Orthorhombic Fe2Pt2Ni3 from first principles

This crystal was derived from Co2Pt2Ni3 (Cmmm) by replacing Co by Fe.

We optimised the atoms and lattice with plane-wave r2SCAN in VASP, keeping the symmetry. For comparison we relaxed it with PBEsol (VASP) and the machine-learned potential MACE-MPA-0.

Computing times, on virtual CPUs of a shared Intel Xeon server
Method | k-points | One run
r2SCAN (VASP) | 16×11×11 | not given
PBEsol (VASP) | 16×11×11 | not given
MACE-MPA-0 | n/a | under 1 s on 1 CPU
PBEsol+DMFT (w2dynamics) | 14×10×10 | 12 min on 16 CPUs
One run is the wall time to compute the 7-atom cell from scratch, at fixed geometry with those k-points, plus any analysis of its bands, orbitals and charges, which differs between methods. DMFT's k-points and times are for primitive cells, which can have fewer atoms, and one run covers its bands and all the iterations of its loop.

r2SCAN tends to overstate a metal's moments. The density of states is a broadened average over interpolated bands, and can be 20% or more from the value at the Fermi level itself. The spins were started parallel, and another order may lie lower.

The crystal is orthorhombic, Cmmm (No. 65), with a = 3.861 Å, b = 17.506 Å, c = 2.617 Å. Its sites are Fe 4i (0, 0.2100, 0); Ni 2c (0, 1/2, 1/2), 4i (0, 0.0676, 0); Pt 4j (0, 0.3545, 1/2).

At 0 K, MACE-MPA-0 finds it unstable, with imaginary vibration at the zone centre (down to 65i cm⁻¹).

Property | r2SCAN | PBEsol | MACE-MPA-0
Formation energy (eV/atom) | −0.075 | −0.021 | −0.035
Spin moment per atom (μB) | 1.25 | 1.11 | n/a
Volume per atom (Å³) | 12.64 | 12.23 | 12.94
Density of states at E_F (states/eV per atom) | 0.77 | 1.21 | n/a

It has no band gap in r2SCAN. Dynamical mean-field theory (PBEsol+DMFT in w2dynamics; U = 6.6 eV and J = 0.82 eV on Fe d; U = 8.5 eV and J = 0.93 eV on Ni d) describes the paramagnet at 600 K. Such results depend on U and J. The paramagnet is a bad metal, in which d electrons of Fe scatter too strongly to form quasiparticles, so it has no mass enhancement. It has unscreened d moments of up to 2.4 μB.